Relaxed structures: MgSn3O4

One point defect at a time was put into a sheet of MgSn3O4: Sn vacancy (site 1 of 2); Mg vacancy. The perfect cell has 32 atoms. Its lattice was held, and the atoms relaxed.

A sheet of MgSn3O4, relaxed in HSE06:
32
Lattice="7.6283 7.639 0 -7.6373 7.6266 0 0 0 15.4275" pbc="T T F"
Sn -4.84 4.833 6.51
Sn 2.793 4.84 6.51
Sn -0.944 4.839 6.588
Sn -4.845 8.57 6.588
Sn 2.788 8.577 6.588
Sn -0.949 12.472 6.588
Mg -0.96 0.959 7.355
Mg -0.965 8.592 7.355
O 2.793 2.918 7.632
O -2.918 4.836 7.632
O 4.715 4.842 7.632
O 2.788 10.55 7.632
O -0.951 2.92 7.714
O 0.952 4.825 7.714
O -4.828 6.674 7.714
O 2.805 6.68 7.714
O -2.926 8.579 7.714
O 4.707 8.586 7.714
O -0.955 10.553 7.714
O 0.947 12.458 7.714
O -0.958 6.663 7.796
O -6.669 8.582 7.796
O 0.964 8.588 7.796
O -0.963 14.296 7.796
Mg -2.912 2.907 8.073
Mg -2.916 10.54 8.073
Sn 0.969 2.929 8.84
Sn -2.932 6.66 8.84
Sn 4.701 6.666 8.84
Sn 0.964 10.562 8.84
Sn -6.669 6.66 8.918
Sn 0.964 6.666 8.918

A sheet of MgSn3O4, relaxed in PBEsol:
32
Lattice="7.652 7.6627 0 -7.6613 7.6506 0 0 0 15.4275" pbc="T T F"
Sn -4.856 4.849 6.503
Sn 2.801 4.855 6.503
Sn -0.947 4.852 6.583
Sn -4.858 8.597 6.583
Sn 2.799 8.603 6.583
Sn -0.952 12.508 6.583
Mg -0.961 0.96 7.351
Mg -0.966 8.617 7.351
O 2.801 2.928 7.633
O -2.929 4.852 7.633
O 4.728 4.858 7.633
O 2.796 10.585 7.633
O -0.956 2.927 7.714
O 0.956 4.841 7.714
O -4.844 6.694 7.714
O 2.812 6.7 7.714
O -2.933 8.608 7.714
O 4.724 8.614 7.714
O -0.96 10.584 7.714
O 0.951 12.498 7.714
O -0.96 6.683 7.795
O -6.689 8.607 7.795
O 0.967 8.613 7.795
O -0.965 14.34 7.795
Mg -2.922 2.918 8.076
Mg -2.927 10.575 8.076
Sn 0.969 2.938 8.845
Sn -2.941 6.684 8.845
Sn 4.715 6.69 8.845
Sn 0.964 10.594 8.845
Sn -6.689 6.68 8.925
Sn 0.967 6.686 8.925

A sheet of MgSn3O4, relaxed in r2SCAN:
32
Lattice="7.6214 7.6321 0 -7.6309 7.6202 0 0 0 15.4275" pbc="T T F"
Sn -4.836 4.829 6.504
Sn 2.79 4.835 6.504
Sn -0.944 4.834 6.582
Sn -4.84 8.563 6.582
Sn 2.786 8.569 6.582
Sn -0.949 12.46 6.582
Mg -0.959 0.957 7.342
Mg -0.963 8.584 7.342
O 2.789 2.915 7.633
O -2.916 4.833 7.633
O 4.71 4.839 7.633
O 2.785 10.541 7.633
O -0.949 2.918 7.714
O 0.951 4.821 7.714
O -4.824 6.669 7.714
O 2.802 6.675 7.714
O -2.924 8.572 7.714
O 4.702 8.577 7.714
O -0.954 10.544 7.714
O 0.946 12.447 7.714
O -0.957 6.657 7.795
O -6.663 8.574 7.795
O 0.964 8.58 7.795
O -0.962 14.283 7.795
Mg -2.91 2.906 8.085
Mg -2.915 10.532 8.085
Sn 0.967 2.926 8.846
Sn -2.929 6.655 8.846
Sn 4.697 6.661 8.846
Sn 0.962 10.552 8.846
Sn -6.664 6.654 8.924
Sn 0.963 6.66 8.924

A neutral Sn vacancy (site 1 of 2) in a sheet of MgSn3O4, 32-atom cell, spin-polarized, relaxed in HSE06:
31
Lattice="7.6283 7.639 0 -7.6373 7.6266 0 0 0 15.4275" pbc="T T F"
Sn -4.682 4.675 6.524
Sn -4.913 8.524 6.593
Sn -0.903 12.54 6.593
Sn -0.875 4.946 6.665
Sn 2.681 8.507 6.665
Mg -1.136 8.763 7.234
O 2.596 2.895 7.418
O 4.737 5.039 7.418
Mg -0.755 0.754 7.461
O -1.112 6.851 7.638
O -3.072 8.73 7.612
O 0.776 8.742 7.638
O -1.106 10.698 7.612
O -0.78 2.708 7.663
O -2.752 4.699 7.712
O -4.698 6.532 7.65
O 4.919 8.415 7.663
O 2.926 10.384 7.712
Mg -3.139 10.763 7.749
O 1.089 12.328 7.65
Mg -2.75 2.746 8.016
O -6.518 8.427 8.07
O -0.808 14.145 8.07
O 0.572 4.945 8.211
O 2.684 7.06 8.211
Sn 1.018 2.985 8.602
Sn 4.644 6.617 8.602
Sn -2.901 6.702 8.801
Sn 0.923 10.531 8.801
Sn -6.456 6.447 9.031
Sn 0.746 6.884 9.067

A neutral Sn vacancy (site 1 of 2) in a sheet of MgSn3O4, 32-atom cell, spin-polarized, relaxed in PBEsol:
31
Lattice="7.652 7.6627 0 -7.6613 7.6506 0 0 0 15.4275" pbc="T T F"
Sn -4.633 4.626 6.456
Sn -4.986 8.592 6.644
Sn -0.947 12.637 6.644
Sn -0.852 4.871 6.683
Sn 2.779 8.508 6.683
Mg -1.163 8.813 7.124
O 2.546 2.929 7.429
O 4.726 5.113 7.429
O -4.683 6.541 7.519
O -1.142 6.881 7.488
O 0.77 8.795 7.488
O 1.105 12.336 7.519
Mg -0.739 0.738 7.599
O -3.101 8.795 7.565
O -1.147 10.751 7.565
O -2.75 4.687 7.722
O 2.961 10.406 7.722
Mg -3.191 10.839 7.733
O -0.761 2.708 7.762
O 4.943 8.42 7.762
Mg -2.742 2.738 8.098
O -6.495 8.404 8.142
O -0.761 14.146 8.142
O 0.55 5 8.241
O 2.653 7.106 8.241
Sn -2.895 6.729 8.714
Sn 0.919 10.548 8.714
Sn 1.039 3.043 8.767
Sn 4.611 6.62 8.767
Sn -6.394 6.385 8.992
Sn 0.671 6.982 9.001

A neutral Sn vacancy (site 1 of 2) in a sheet of MgSn3O4, 32-atom cell, spin-polarized, relaxed in r2SCAN:
31
Lattice="7.6214 7.6321 0 -7.6309 7.6202 0 0 0 15.4275" pbc="T T F"
Sn -4.664 4.658 6.511
Sn -4.93 8.52 6.592
Sn -0.905 12.55 6.592
Sn -0.864 4.913 6.672
Sn 2.707 8.49 6.672
Mg -1.136 8.756 7.195
O 2.577 2.9 7.407
O 4.725 5.052 7.407
Mg -0.754 0.753 7.479
O -4.692 6.527 7.625
O -1.113 6.844 7.609
O -3.074 8.727 7.589
O 0.776 8.735 7.609
O -1.11 10.694 7.589
O 1.088 12.315 7.625
O -0.776 2.711 7.69
O -2.749 4.693 7.723
O 4.909 8.404 7.69
O 2.925 10.374 7.723
Mg -3.146 10.763 7.733
Mg -2.747 2.743 8.053
O -6.505 8.412 8.085
O -0.799 14.125 8.085
O 0.575 4.949 8.217
O 2.673 7.05 8.217
Sn 1.03 2.989 8.651
Sn 4.634 6.598 8.651
Sn -2.896 6.705 8.786
Sn 0.913 10.518 8.786
Sn -6.435 6.426 9.032
Sn 0.728 6.895 9.062

A neutral Mg vacancy in a sheet of MgSn3O4, 32-atom cell, spin-polarized, relaxed in HSE06:
31
Lattice="7.6283 7.639 0 -7.6373 7.6266 0 0 0 15.4275" pbc="T T F"
Sn -0.864 4.863 6.487
Sn -4.997 4.99 6.516
Sn 2.764 8.496 6.487
Sn 3.025 4.607 6.596
Sn -4.771 8.642 6.979
Sn -1.021 12.398 6.979
Mg -1.044 1.043 7.341
Mg -0.937 8.564 7.329
O -3.022 4.935 7.448
O 2.689 10.654 7.448
O -2.85 8.25 7.468
O -0.625 10.478 7.468
O -1.04 3.013 7.63
O 1.034 4.756 7.587
O 2.874 6.598 7.587
O 4.613 8.675 7.63
O 0.874 1.028 7.829
O 2.76 2.838 7.815
O 4.794 4.875 7.815
O -0.842 6.575 7.805
O 6.602 6.764 7.829
O 1.052 8.472 7.805
Mg -3.01 3.006 7.891
O -4.955 6.775 7.902
O 0.846 12.584 7.902
Sn -2.84 6.583 8.785
Sn 1.042 10.47 8.785
Sn 0.891 3.007 8.858
Sn 1.066 6.564 8.86
Sn 4.623 6.744 8.858
Sn -6.794 6.784 9.047

A neutral Mg vacancy in a sheet of MgSn3O4, 32-atom cell, spin-polarized, relaxed in PBEsol:
31
Lattice="7.652 7.6627 0 -7.6613 7.6506 0 0 0 15.4275" pbc="T T F"
Sn -4.884 4.877 6.424
Sn 2.855 4.801 6.529
Sn -0.878 4.904 6.535
Sn 2.747 8.534 6.535
Sn -4.8 8.68 6.87
Sn -1.035 12.45 6.87
Mg -0.942 0.941 7.385
Mg -1.033 8.684 7.425
O -2.929 4.853 7.495
O 2.795 10.585 7.495
O -0.941 2.923 7.64
O 2.641 2.933 7.598
O 4.722 5.017 7.598
O -2.945 8.404 7.636
O 4.728 8.6 7.64
O -0.756 10.596 7.636
O 0.946 4.88 7.738
O -4.882 6.688 7.711
O 2.773 6.71 7.738
O 0.957 12.535 7.711
O -0.937 6.688 7.817
O 0.962 8.591 7.817
Mg -2.92 2.916 7.928
O -6.681 8.578 7.904
O -0.936 14.331 7.904
Sn 0.92 3.009 8.844
Sn -2.911 6.606 8.781
Sn 4.645 6.739 8.844
Sn 1.042 10.565 8.781
Sn -6.662 6.652 8.984
Sn 0.957 6.696 8.959

A neutral Mg vacancy in a sheet of MgSn3O4, 32-atom cell, spin-polarized, relaxed in r2SCAN:
31
Lattice="7.6214 7.6321 0 -7.6309 7.6202 0 0 0 15.4275" pbc="T T F"
Sn -0.865 4.86 6.491
Sn -4.995 4.988 6.504
Sn 2.76 8.491 6.491
Sn 3.031 4.595 6.608
Sn -4.769 8.643 6.948
Sn -1.028 12.389 6.948
Mg -1.049 1.048 7.33
Mg -0.927 8.547 7.316
O -3.019 4.935 7.449
O -2.842 8.24 7.445
O -0.622 10.463 7.445
O 2.683 10.644 7.449
O -1.043 3.016 7.642
O 1.037 4.747 7.596
O 2.876 6.588 7.596
O 4.604 8.671 7.642
O 0.868 1.031 7.821
O 2.772 2.831 7.84
O 4.795 4.857 7.84
O -0.84 6.565 7.819
O 6.591 6.763 7.821
O 1.055 8.463 7.819
Mg -3.013 3.009 7.913
O -4.951 6.771 7.891
O 0.843 12.574 7.891
Sn -2.848 6.588 8.783
Sn 1.029 10.471 8.783
Sn 0.891 2.997 8.867
Sn 1.071 6.552 8.877
Sn 4.626 6.737 8.867
Sn -6.79 6.781 9.038
